Relaxed structures: Ti3Mo2Rh

In Ti3Mo2Rh, a fraction x of the Mo atoms was replaced by W. Every composition used one cell of 12 atoms with 4 of these sites, and the atoms and the lattice relaxed.

Ti3Mo2Rh (P4/mmm), relaxed in PBEsol (Quantum ESPRESSO):
{"group": "P4/mmm", "cell": {"a": 3.093, "c": 9.38}, "sites": [["Mo", "2h", 0.5, 0.5, 0.1677], ["Rh", "1d", 0.5, 0.5, 0.5], ["Ti", "1a", 0, 0, 0], ["Ti", "2g", 0, 0, 0.3335]]}

Ti3Mo2Rh (P4/mmm), relaxed in SG4 (VASP):
{"group": "P4/mmm", "cell": {"a": 3.097, "c": 9.391}, "sites": [["Mo", "2h", 0.5, 0.5, 0.1677], ["Rh", "1d", 0.5, 0.5, 0.5], ["Ti", "1a", 0, 0, 0], ["Ti", "2g", 0, 0, 0.3338]]}

Ti6Mo3WRh2 (I4mm), relaxed in PBEsol (Quantum ESPRESSO):
{"group": "I4mm", "cell": {"a": 4.38, "c": 18.769}, "sites": [["Mo", "2a", 0, 0, 0.4154], ["Mo", "2a", 0, 0, 0.584], ["Mo", "2a", 0, 0, 0.9167], ["Rh", "2a", 0, 0, 0.2498], ["Rh", "2a", 0, 0, 0.7505], ["Ti", "4b", 0, 0.5, 0.1673], ["Ti", "4b", 0, 0.5, 0.3333], ["Ti", "4b", 0, 0.5, 0.4995], ["W", "2a", 0, 0, 0.0832]]}

Ti6Mo3WRh2 (I4mm), relaxed in SG4 (VASP):
{"group": "I4mm", "cell": {"a": 4.385, "c": 18.793}, "sites": [["Mo", "2a", 0, 0, 0.4154], ["Mo", "2a", 0, 0, 0.584], ["Mo", "2a", 0, 0, 0.9167], ["Rh", "2a", 0, 0, 0.2498], ["Rh", "2a", 0, 0, 0.7505], ["Ti", "4b", 0, 0.5, 0.1675], ["Ti", "4b", 0, 0.5, 0.3332], ["Ti", "4b", 0, 0.5, 0.4995], ["W", "2a", 0, 0, 0.0832]]}

Ti3MoWRh (I4/mmm), relaxed in PBEsol (Quantum ESPRESSO):
{"group": "I4/mmm", "cell": {"a": 4.386, "c": 18.773}, "sites": [["Mo", "4e", 0, 0, 0.1665], ["Rh", "2a", 0, 0, 0], ["Rh", "2b", 0, 0, 0.5], ["Ti", "4d", 0, 0.5, 0.25], ["Ti", "8g", 0, 0.5, 0.0828], ["W", "4e", 0, 0, 0.3339]]}

Ti3MoWRh (I4/mmm), relaxed in SG4 (VASP):
{"group": "I4/mmm", "cell": {"a": 4.39, "c": 18.8}, "sites": [["Mo", "4e", 0, 0, 0.1665], ["Rh", "2a", 0, 0, 0], ["Rh", "2b", 0, 0, 0.5], ["Ti", "4d", 0, 0.5, 0.25], ["Ti", "8g", 0, 0.5, 0.0827], ["W", "4e", 0, 0, 0.3339]]}

Ti6MoW3Rh2 (I4mm), relaxed in PBEsol (Quantum ESPRESSO):
{"group": "I4mm", "cell": {"a": 4.388, "c": 18.792}, "sites": [["Mo", "2a", 0, 0, 0.9157], ["Rh", "2a", 0, 0, 0.2505], ["Rh", "2a", 0, 0, 0.7498], ["Ti", "4b", 0, 0.5, 0.1678], ["Ti", "4b", 0, 0.5, 0.3331], ["Ti", "4b", 0, 0.5, 0.4994], ["W", "2a", 0, 0, 0.0841], ["W", "2a", 0, 0, 0.4165], ["W", "2a", 0, 0, 0.5829]]}

Ti6MoW3Rh2 (I4mm), relaxed in SG4 (VASP):
{"group": "I4mm", "cell": {"a": 4.392, "c": 18.823}, "sites": [["Mo", "2a", 0, 0, 0.9157], ["Rh", "2a", 0, 0, 0.2505], ["Rh", "2a", 0, 0, 0.7498], ["Ti", "4b", 0, 0.5, 0.1679], ["Ti", "4b", 0, 0.5, 0.333], ["Ti", "4b", 0, 0.5, 0.4994], ["W", "2a", 0, 0, 0.0841], ["W", "2a", 0, 0, 0.4165], ["W", "2a", 0, 0, 0.5829]]}

Ti3W2Rh (P4/mmm), relaxed in r2SCAN (VASP):
{"group": "P4/mmm", "cell": {"a": 3.125, "c": 9.514}, "sites": [["Rh", "1d", 0.5, 0.5, 0.5], ["Ti", "1a", 0, 0, 0], ["Ti", "2g", 0, 0, 0.335], ["W", "2h", 0.5, 0.5, 0.1676]]}

Ti3W2Rh (P4/mmm), relaxed in PBEsol (Quantum ESPRESSO):
{"group": "P4/mmm", "cell": {"a": 3.104, "c": 9.406}, "sites": [["Rh", "1d", 0.5, 0.5, 0.5], ["Ti", "1a", 0, 0, 0], ["Ti", "2g", 0, 0, 0.3351], ["W", "2h", 0.5, 0.5, 0.1673]]}

Ti3W2Rh (P4/mmm), relaxed in SG4 (VASP):
{"group": "P4/mmm", "cell": {"a": 3.106, "c": 9.424}, "sites": [["Rh", "1d", 0.5, 0.5, 0.5], ["Ti", "1a", 0, 0, 0], ["Ti", "2g", 0, 0, 0.3353], ["W", "2h", 0.5, 0.5, 0.1674]]}
